Relaxed structures: TiNiSi2

The amount of Hf in TiNiSi2 was varied, by putting it in place of one Ti atom in cells of 32 and 16 atoms. In each cell the atoms and the lattice relaxed.

TiNiSi2 (Pmn21), relaxed in rSCAN (GPAW):
{"group": "Pmn2_1", "cell": {"a": 3.77, "b": 5.507, "c": 4.959}, "sites": [["Ni", "2a", 0, 0.1014, 0.3674], ["Si", "2a", 0, 0.1523, 0.8527], ["Si", "2a", 0, 0.7327, 0.6448], ["Ti", "2a", 0, 0.5876, 0.1351]]}

Hf substituting for Ti in TiNiSi2 (Pmn21), 12.5% Hf, relaxed in PBE (VASP):
32
Lattice="7.6272 0 0 -3.8136 -5.5497 -5.0078 3.8136 5.558 -5.017" pbc="T T T"
Si 5.72 -0.844 -8.259
Si 1.907 -0.829 -8.248
Ni 3.824 0.564 -8.213
Ni 7.617 0.564 -8.213
Hf 1.907 2.272 -6.851
Ti -1.907 -3.263 -6.836
Ti 1.907 -3.258 -6.83
Si -0.001 -1.504 -6.798
Si 3.815 -1.504 -6.798
Ti 5.72 2.285 -6.825
Si 0.011 -4.688 -5.753
Si 3.803 -4.688 -5.753
Ni 1.907 -0.572 -5.688
Ni 5.72 -0.585 -5.694
Si 3.841 0.804 -5.713
Si 7.6 0.804 -5.713
Si -1.907 -4.071 -4.342
Si 1.907 -4.035 -4.276
Ti -0.013 -2.273 -4.333
Ti 3.827 -2.273 -4.333
Si 1.907 1.493 -4.252
Si 5.72 1.52 -4.27
Ti 3.813 3.274 -4.334
Ti 7.628 3.274 -4.334
Si 1.907 -0.853 -3.263
Si 5.72 -0.817 -3.249
Ni 3.813 0.575 -3.169
Ni 7.628 0.575 -3.169
Si 0.028 -1.458 -1.777
Si 3.785 -1.458 -1.777
Ni 1.907 -0.564 -0.655
Ni 5.72 -0.55 -0.663

Hf substituting for Ti in TiNiSi2 (Pmn21), 25% Hf, relaxed in PBE (VASP):
16
Lattice="-3.8195 0.0095 -5.0363 3.8195 0.0095 -5.0363 3.8195 -5.5846 0.0104" pbc="T T T"
Ni 3.826 -5.004 -8.229
Ti 1.91 -3.272 -6.855
Si 0.039 -1.457 -6.828
Si 0.014 -4.756 -5.742
Si 3.805 -4.756 -5.742
Ni -1.91 -0.57 -5.727
Ni 1.91 -0.557 -5.674
Ti 0.007 -2.287 -4.351
Ti 3.813 -2.287 -4.351
Si 1.91 -4.08 -4.345
Si 5.729 -4.072 -4.256
Si -1.91 -0.842 -3.292
Si 1.91 -0.827 -3.253
Ni 3.813 -5.014 -3.193
Hf 1.91 -3.287 -1.832
Si -0.039 -1.466 -1.791

Hf substituting for Ti in TiNiSi2 (Pmn21), 25% Hf, relaxed in rSCAN (GPAW):
16
Lattice="-3.7831 0.0102 -5.0084 3.7831 0.0102 -5.0084 3.7831 -5.567 0.0112" pbc="T T T"
Ni 3.79 -4.992 -8.176
Ti 1.892 -3.249 -6.823
Si 0.039 -1.431 -6.79
Si 0.014 -4.739 -5.712
Si 3.769 -4.739 -5.712
Ni -1.892 -0.563 -5.687
Ni 1.892 -0.549 -5.629
Si 1.892 -4.085 -4.32
Ti 0.005 -2.29 -4.333
Ti 3.778 -2.29 -4.333
Si 5.675 -4.08 -4.233
Si -1.892 -0.838 -3.276
Ni 3.777 -5.002 -3.168
Si 1.892 -0.825 -3.237
Hf 1.892 -3.268 -1.826
Si -0.039 -1.441 -1.782
